Relaxed structures: MnBeZn2O4

A uniaxial stress strained MnBeZn2O4 along [110]. Positive strain is tensile. Indices refer to the conventional cell of the ordered crystal (I-42m). On the tetragonal axes of the simpler crystal in which Be and Mn aren't told apart, [110] is of the type <100>. The atoms and the rest of the lattice relaxed, so that the only stress is the imposed one.

MnBeZn2O4 (I-42m), spin-polarized, relaxed in CAM-B3LYP:
{"group": "I-42m", "cell": {"a": 4.477, "c": 8.507}, "sites": [["Be", "2b", 0, 0, 0.5], ["Mn", "2a", 0, 0, 0], ["O", "8i", 0.2138, 0.2138, 0.6143], ["Zn", "4d", 0, 0.5, 0.25]]}

MnBeZn2O4 (I-42m), -0.8% uniaxial strain along [110], spin-polarized, relaxed in HSE06:
{"group": "Fmm2", "cell": {"a": 6.29, "b": 6.34, "c": 8.54}, "sites": [["Be", "4a", 0, 0, 0.5002], ["Mn", "4a", 0, 0, 0.9988], ["O", "8c", 0, 0.2134, 0.3864], ["O", "8d", 0.214, 0, 0.6145], ["Zn", "8b", 0.25, 0.25, 0.2496]]}

MnBeZn2O4 (I-42m), -0.8% uniaxial strain along [110], spin-polarized, relaxed in PBEsol:
{"group": "Fmm2", "cell": {"a": 6.248, "b": 6.301, "c": 8.507}, "sites": [["Be", "4a", 0, 0, 0.5002], ["Mn", "4a", 0, 0, 0.9983], ["O", "8c", 0, 0.2149, 0.3875], ["O", "8d", 0.2158, 0, 0.6136], ["Zn", "8b", 0.25, 0.25, 0.2496]]}

MnBeZn2O4 (I-42m), -0.8% uniaxial strain along [110], spin-polarized, relaxed in r2SCAN:
{"group": "Fmm2", "cell": {"a": 6.278, "b": 6.331, "c": 8.501}, "sites": [["Be", "4a", 0, 0, 0.5002], ["Mn", "4a", 0, 0, 0.9985], ["O", "8c", 0, 0.2135, 0.3866], ["O", "8d", 0.2144, 0, 0.6144], ["Zn", "8b", 0.25, 0.25, 0.2496]]}

MnBeZn2O4 (I-42m), -0.8% uniaxial strain along [110], spin-polarized, relaxed in r2SCAN+rVV10:
{"group": "Fmm2", "cell": {"a": 6.266, "b": 6.318, "c": 8.462}, "sites": [["Be", "4a", 0, 0, 0.5002], ["Mn", "4a", 0, 0, 0.9985], ["O", "8c", 0, 0.2135, 0.3867], ["O", "8d", 0.2143, 0, 0.6144], ["Zn", "8b", 0.25, 0.25, 0.2495]]}

MnBeZn2O4 (I-42m), -0.8% uniaxial strain along [110], spin-polarized, relaxed in CAM-B3LYP:
{"group": "Fmm2", "cell": {"a": 6.28, "b": 6.33, "c": 8.557}, "sites": [["Be", "4a", 0, 0, 0.5002], ["Mn", "4a", 0, 0, 0.9989], ["O", "8c", 0, 0.2135, 0.3861], ["O", "8d", 0.2141, 0, 0.6148], ["Zn", "8b", 0.25, 0.25, 0.2496]]}

MnBeZn2O4 (I-42m), -1.6% uniaxial strain along [110], spin-polarized, relaxed in HSE06:
{"group": "Fmm2", "cell": {"a": 6.239, "b": 6.34, "c": 8.589}, "sites": [["Be", "4a", 0, 0, 0.5003], ["Mn", "4a", 0, 0, 0.9976], ["O", "8c", 0, 0.213, 0.3869], ["O", "8d", 0.2144, 0, 0.615], ["Zn", "8b", 0.25, 0.25, 0.2492]]}

MnBeZn2O4 (I-42m), -1.6% uniaxial strain along [110], spin-polarized, relaxed in PBEsol:
{"group": "Fmm2", "cell": {"a": 6.197, "b": 6.304, "c": 8.553}, "sites": [["Be", "4a", 0, 0, 0.5005], ["Mn", "4a", 0, 0, 0.9965], ["O", "8c", 0, 0.2144, 0.3881], ["O", "8d", 0.2163, 0, 0.6142], ["Zn", "8b", 0.25, 0.25, 0.2491]]}

MnBeZn2O4 (I-42m), -1.6% uniaxial strain along [110], spin-polarized, relaxed in r2SCAN:
{"group": "Fmm2", "cell": {"a": 6.227, "b": 6.333, "c": 8.549}, "sites": [["Be", "4a", 0, 0, 0.5004], ["Mn", "4a", 0, 0, 0.997], ["O", "8c", 0, 0.2131, 0.3872], ["O", "8d", 0.2148, 0, 0.615], ["Zn", "8b", 0.25, 0.25, 0.2491]]}

MnBeZn2O4 (I-42m), -1.6% uniaxial strain along [110], spin-polarized, relaxed in r2SCAN+rVV10:
{"group": "Fmm2", "cell": {"a": 6.216, "b": 6.32, "c": 8.512}, "sites": [["Be", "4a", 0, 0, 0.5004], ["Mn", "4a", 0, 0, 0.997], ["O", "8c", 0, 0.2131, 0.3873], ["O", "8d", 0.2148, 0, 0.6149], ["Zn", "8b", 0.25, 0.25, 0.2491]]}

MnBeZn2O4 (I-42m), -1.6% uniaxial strain along [110], spin-polarized, relaxed in CAM-B3LYP:
{"group": "Fmm2", "cell": {"a": 6.229, "b": 6.33, "c": 8.604}, "sites": [["Be", "4a", 0, 0, 0.5003], ["Mn", "4a", 0, 0, 0.9978], ["O", "8c", 0, 0.2131, 0.3865], ["O", "8d", 0.2144, 0, 0.6152], ["Zn", "8b", 0.25, 0.25, 0.2492]]}

MnBeZn2O4 (I-42m), -2.4% uniaxial strain along [110], spin-polarized, relaxed in HSE06:
{"group": "Fmm2", "cell": {"a": 6.188, "b": 6.341, "c": 8.637}, "sites": [["Be", "4a", 0, 0, 0.5005], ["Mn", "4a", 0, 0, 0.9963], ["O", "8c", 0, 0.2126, 0.3874], ["O", "8d", 0.2148, 0, 0.6155], ["Zn", "8b", 0.25, 0.25, 0.2487]]}

MnBeZn2O4 (I-42m), -2.4% uniaxial strain along [110], spin-polarized, relaxed in PBEsol:
{"group": "Fmm2", "cell": {"a": 6.147, "b": 6.309, "c": 8.597}, "sites": [["Be", "4a", 0, 0, 0.5008], ["Mn", "4a", 0, 0, 0.9946], ["O", "8c", 0, 0.2139, 0.3887], ["O", "8d", 0.2169, 0, 0.6148], ["Zn", "8b", 0.25, 0.25, 0.2487]]}

MnBeZn2O4 (I-42m), -2.4% uniaxial strain along [110], spin-polarized, relaxed in r2SCAN:
{"group": "Fmm2", "cell": {"a": 6.177, "b": 6.335, "c": 8.596}, "sites": [["Be", "4a", 0, 0, 0.5007], ["Mn", "4a", 0, 0, 0.9955], ["O", "8c", 0, 0.2127, 0.3877], ["O", "8d", 0.2153, 0, 0.6155], ["Zn", "8b", 0.25, 0.25, 0.2487]]}

MnBeZn2O4 (I-42m), -2.4% uniaxial strain along [110], spin-polarized, relaxed in r2SCAN+rVV10:
{"group": "Fmm2", "cell": {"a": 6.165, "b": 6.323, "c": 8.559}, "sites": [["Be", "4a", 0, 0, 0.5007], ["Mn", "4a", 0, 0, 0.9953], ["O", "8c", 0, 0.2126, 0.3878], ["O", "8d", 0.2153, 0, 0.6155], ["Zn", "8b", 0.25, 0.25, 0.2487]]}

MnBeZn2O4 (I-42m), -2.4% uniaxial strain along [110], spin-polarized, relaxed in CAM-B3LYP:
{"group": "Fmm2", "cell": {"a": 6.179, "b": 6.331, "c": 8.651}, "sites": [["Be", "4a", 0, 0, 0.5005], ["Mn", "4a", 0, 0, 0.9967], ["O", "8c", 0, 0.2127, 0.387], ["O", "8d", 0.2148, 0, 0.6157], ["Zn", "8b", 0.25, 0.25, 0.2488]]}

MnBeZn2O4 (I-42m), -2.4% uniaxial strain along [110], other dimensions held, spin-polarized, relaxed in HSE06:
{"group": "Fmm2", "cell": {"a": 6.188, "b": 6.34, "c": 8.489}, "sites": [["Be", "4a", 0, 0, 0.5005], ["Mn", "4a", 0, 0, 0.9961], ["O", "8c", 0, 0.2124, 0.3876], ["O", "8d", 0.2146, 0, 0.6154], ["Zn", "8b", 0.25, 0.25, 0.2487]]}

MnBeZn2O4 (I-42m), -2.4% uniaxial strain along [110], other dimensions held, spin-polarized, relaxed in PBEsol:
{"group": "Fmm2", "cell": {"a": 6.147, "b": 6.298, "c": 8.459}, "sites": [["Be", "4a", 0, 0, 0.5007], ["Mn", "4a", 0, 0, 0.9948], ["O", "8c", 0, 0.2138, 0.3889], ["O", "8d", 0.2166, 0, 0.6146], ["Zn", "8b", 0.25, 0.25, 0.2487]]}

MnBeZn2O4 (I-42m), -2.4% uniaxial strain along [110], other dimensions held, spin-polarized, relaxed in r2SCAN:
{"group": "Fmm2", "cell": {"a": 6.177, "b": 6.329, "c": 8.452}, "sites": [["Be", "4a", 0, 0, 0.5007], ["Mn", "4a", 0, 0, 0.9954], ["O", "8c", 0, 0.2125, 0.3879], ["O", "8d", 0.2151, 0, 0.6154], ["Zn", "8b", 0.25, 0.25, 0.2487]]}

MnBeZn2O4 (I-42m), -2.4% uniaxial strain along [110], other dimensions held, spin-polarized, relaxed in r2SCAN+rVV10:
{"group": "Fmm2", "cell": {"a": 6.165, "b": 6.317, "c": 8.411}, "sites": [["Be", "4a", 0, 0, 0.5007], ["Mn", "4a", 0, 0, 0.9952], ["O", "8c", 0, 0.2125, 0.388], ["O", "8d", 0.2151, 0, 0.6154], ["Zn", "8b", 0.25, 0.25, 0.2486]]}

MnBeZn2O4 (I-42m), -2.4% uniaxial strain along [110], other dimensions held, spin-polarized, relaxed in CAM-B3LYP:
{"group": "Fmm2", "cell": {"a": 6.179, "b": 6.331, "c": 8.507}, "sites": [["Be", "4a", 0, 0, 0.5005], ["Mn", "4a", 0, 0, 0.9965], ["O", "8c", 0, 0.2126, 0.3872], ["O", "8d", 0.2146, 0, 0.6156], ["Zn", "8b", 0.25, 0.25, 0.2487]]}
